Crystal record: Ca2SnTe3 (P-3m1)

This crystal was derived from Ca2SnS3 (P-3m1) by replacing S by Te.

We optimised the atoms and lattice with plane-wave r2SCAN in VASP, keeping the symmetry. We then ran the hybrid HSE06 (VASP) on the result.

Computing times, on virtual CPUs of a shared Intel Xeon server
Method | k-points | One run
r2SCAN (VASP) | 7×7×2 | not given
MS2 (GPAW) | 7×7×2 | 3.4 min on 2 CPUs
MVS (VASP) | 7×7×2 | not given
HSE06 (VASP) | 4×4×1 | not given
M11 (VASP) | 4×4×1 | not given
One run is the wall time to compute the 6-atom cell from scratch, at fixed geometry with those k-points, plus any analysis of its bands, orbitals and charges, which differs between methods.

Spin-orbit coupling is left out of the gap, though the crystal holds Te. A mobility here is the drift mobility that phonons alone allow, with no impurities, defects or alloy disorder; a Hall mobility can be 0.6 to 2 times that. It is from the Boltzmann equation at the r2SCAN geometry, with bands fitted to a separate HSE06 run and spin–orbit coupling added. The phonons and couplings are PBEsol's, as the program for them takes no meta-GGA. The phonons are adjusted to match the speeds of sound and zone-centre vibrations of r2SCAN (VASP), and PBEsol's permittivity is lowered by a rule tuned to measured ones. In tests with r2SCAN the mobility was 0.7 to 1.2 times the highest measured one for the purest crystals (Si, Ge, GaAs and InP). Across 33 crystals this ratio was typically 1.3, as it was with PBEsol, and between 0.8 and 5 in four cases out of five. A change of under about 10% can be numerical.

Property | Method and value
Band gap (eV) | r2SCAN gives 1.61, HSE06 gives 1.78
Formation energy (eV/atom) | r2SCAN gives −1.337
Volume per atom (Å³) | r2SCAN gives 32.86
Electron mobility at 300 K (mean over directions), in cm²/(V s) | r2SCAN gives 96.4

In r2SCAN the valence edge is mainly Te p and Sn s. M11 typically makes a semiconductor's gap 4.2 eV too wide. The hybrid M11 in the program VASP disagrees on the band gap, giving 5.98 eV. LDA in the program GPAW disagrees on the band gap, giving 1.00 eV.

At 0 K, r2SCAN finds no imaginary vibration at the zone centre.

The crystal is trigonal (P-3m1). Its primitive cell in JSON:
{"lattice_angstrom": [[4.5198, 0.0, 0.0], [-2.2599, 3.9142, 0.0], [0.0, 0.0, 11.1439]], "species": ["Te", "Te", "Te", "Ca", "Ca", "Sn"], "fractional": [[0.0, 0.0, 0.5], [0.3333, 0.6667, 0.8319], [0.6667, 0.3333, 0.1681], [0.3333, 0.6667, 0.3348], [0.6667, 0.3333, 0.6652], [0.0, 0.0, 0.0]]}